Tetragonal MgAuPd2 from first principles

This crystal was built from MgPtPd2 (P4/mmm) by replacing Pt by Au.

The geometry is from r2SCAN (our DFT code, 500 eV cutoff) under symmetry constraints. Values from the hybrid HSE06 (our DFT code), PBEsol (our DFT code) and the machine-learned potential PET-OMat-S follow a separate relaxation.

Computing times, on virtual CPUs of a shared AMD EPYC server
Method | k-points | One run
r2SCAN (our DFT code) | 10×10×10 | 45 s on 1 CPU
r2SCAN (GPAW) | 10×10×10 | not given
PBEsol (our DFT code) | 10×10×10 | 27 s on 1 CPU
rSCAN (VASP) | 10×10×10 | not given
MS1 (VASP) | 10×10×10 | not given
HSE06 (our DFT code) | 8×8×8 | 34 s on 4 CPUs
PET-OMat-S | n/a | under 1 s on 1 CPU
One run is the wall time to compute the 4-atom cell from scratch, at fixed geometry with those k-points, plus any analysis of its bands, orbitals and charges, which differs between methods.

The Fermi velocity is from interpolated bands, which at times puts it 10 to 20% too low. HSE06 tends to make a metal's bands too wide and its moments too large, so a GGA is often nearer to measurement. The density of states is a broadened average over interpolated bands, and can be 20% or more from the value at the Fermi level itself.

{"space_group": "P4/mmm (No. 123)", "abc_angstrom": [4.059, 4.059, 3.839], "angles": [90, 90, 90], "sites": [["Mg", "1a", 0, 0, 0], ["Pd", "2e", 0, 0.5, 0.5], ["Au", "1c", 0.5, 0.5, 0]]}

Formation energy (eV/atom): r2SCAN gives −0.546, HSE06 gives −0.652, PBEsol gives −0.532, PET-OMat-S gives −0.552
Volume per atom (Å³): r2SCAN gives 15.81, HSE06 gives 15.93, PBEsol gives 15.49, PET-OMat-S gives 16.25
Bulk modulus (GPa): HSE06 gives 132, PBEsol gives 148, PET-OMat-S gives 121
Density of states at E_F (states/eV per atom): r2SCAN gives 0.46, HSE06 gives 0.27, PBEsol gives 0.59
Shear modulus (GPa): HSE06 gives 49, PBEsol gives 54, PET-OMat-S gives 38
Debye temperature from elasticity (K): HSE06 gives 275, PBEsol gives 288, PET-OMat-S gives 246
Highest phonon at Γ (cm⁻¹): r2SCAN gives 235, HSE06 gives 227, PBEsol gives 251, PET-OMat-S gives 226
Mean Fermi velocity (10⁵ m/s): r2SCAN gives 5.9, HSE06 gives 8.9, PBEsol gives 4.8

It has no band gap in r2SCAN. It has none in HSE06 either. The force field EAM disagrees on the highest TO phonon at Γ, giving 338 cm⁻¹.

At 0 K, r2SCAN finds no imaginary vibration at the zone centre.